Sc2AlHg (Fm-3m)

This crystal was derived from Sc2ZnIn (Fm-3m) by replacing Zn by Al, then replacing In by Hg.

The geometry is from r2SCAN (our DFT code, 500 eV cutoff) under symmetry constraints. Single-point runs followed with RPA@r2SCAN (VASP). Values from the hybrid HSE06 (our DFT code) and PBEsol (Quantum ESPRESSO) follow a separate relaxation.

Computing times, on virtual CPUs of a shared AMD EPYC server
Method | k-points | One run
r2SCAN (our DFT code) | 9×9×9 | 20 s on 1 CPU
r2SCAN (VASP) | 9×9×9 | not given
PBEsol (Quantum ESPRESSO) | 9×9×9 | not given
MS0 (VASP) | 9×9×9 | not given
MS2 (VASP) | 9×9×9 | not given
HSE06 (our DFT code) | 7×7×7 | 39 s on 2 CPUs
RPA@r2SCAN (VASP) | n/a | not given
One run is the wall time to compute the 4-atom cell from scratch, at fixed geometry with those k-points, plus any analysis of its bands, orbitals and charges, which differs between methods. The RPA's time for a cell covers about twenty starts of its program, on the primitive cell and several k-meshes, which count as one run.

The RPA's numerical error is about 5 meV per atom in a crystal with a clear gap and 15 in one without, or at times three times that, so it doesn't resolve smaller differences. The Fermi velocity is from interpolated bands, which at times puts it 10 to 20% too low. HSE06 tends to make a metal's bands too wide and its moments too large, so a GGA is often nearer to measurement. The density of states is a broadened average over interpolated bands, and can be 20% or more from the value at the Fermi level itself.

Cubic, Fm-3m (No. 225), with a = 6.907 Å
Sc 8c (1/4, 1/4, 1/4)
Al 4a (0, 0, 0)
Hg 4b (0, 0, 1/2)

At 0 K, r2SCAN finds no imaginary vibration at the zone centre, though the machine-learned potential PET-OMat-S finds a vibration that is very soft or unstable.

Property | r2SCAN | HSE06 | PBEsol | RPA@r2SCAN
Formation energy (eV/atom) | −0.458 | −0.474 | −0.466 | −0.422
Volume per atom (Å³) | 20.59 | 20.64 | 20.08 | n/a
Bulk modulus (GPa) | n/a | 83 | n/a | n/a
Density of states at E_F (states/eV per atom) | 0.74 | 0.54 | 0.88 | n/a
Shear modulus (GPa) | n/a | 36 | n/a | n/a
Highest phonon at Γ (cm⁻¹) | 260 | 261 | 259 | n/a
Mean Fermi velocity (10⁵ m/s) | 3.2 | 4.3 | 2.6 | n/a

It has no band gap in r2SCAN, and the states at the Fermi level are mainly Sc d. It has none in HSE06 either.